Relaxed structures: YbNi4Cd

In YbNi4Cd, one Ni atom in 16 was replaced by Fe or Co. All runs used one cell of 24 atoms, in which the atoms and the lattice relaxed.

YbNi4Cd (F-43m), spin-polarized, relaxed in PBEsol (our DFT code):
{"group": "F-43m", "cell": {"a": 6.892}, "sites": [["Cd", "4d", 0.25, 0.25, 0.75], ["Ni", "16e", 0.1244, 0.1244, 0.3756], ["Yb", "4a", 0, 0, 0]]}

YbNi4Cd (F-43m), spin-polarized, relaxed in r2SCAN (our DFT code) (doubtful):
{"group": "F-43m", "cell": {"a": 6.939}, "sites": [["Cd", "4d", 0.25, 0.25, 0.75], ["Ni", "16e", 0.1242, 0.1242, 0.3758], ["Yb", "4a", 0, 0, 0]]}

Fe substituting for Ni in YbNi4Cd (F-43m), 1 in 16, spin-polarized, relaxed in PBEsol (our DFT code):
{"group": "R3m", "cell": {"a": 9.791, "c": 11.894}, "sites": [["Cd", "3a", 0, 0, 0.2494], ["Cd", "9b", 0.1677, 0.3353, 0.5838], ["Fe", "3a", 0, 0, 0.6249], ["Ni", "9b", 0.0003, 0.5001, 0.6243], ["Ni", "9b", 0.0845, 0.1689, 0.7887], ["Ni", "9b", 0.1672, 0.0836, 0.4612], ["Ni", "18c", 0.084, 0.4165, 0.7918], ["Yb", "3a", 0, 0, 0.9991], ["Yb", "9b", 0.0045, 0.5022, 0.0005]]}

Fe substituting for Ni in YbNi4Cd (F-43m), 1 in 16, spin-polarized, relaxed in r2SCAN (VASP) (doubtful):
{"group": "R3m", "cell": {"a": 9.831, "c": 11.874}, "sites": [["Cd", "3a", 0, 0, 0.2493], ["Cd", "9b", 0.1683, 0.3365, 0.5836], ["Fe", "3a", 0, 0, 0.6257], ["Ni", "9b", 0.001, 0.5005, 0.6248], ["Ni", "9b", 0.0851, 0.1702, 0.7886], ["Ni", "9b", 0.1684, 0.0842, 0.4614], ["Ni", "18c", 0.0837, 0.4168, 0.7915], ["Yb", "3a", 0, 0, 0.999], ["Yb", "9b", 0.0069, 0.5034, 0.0005]]}
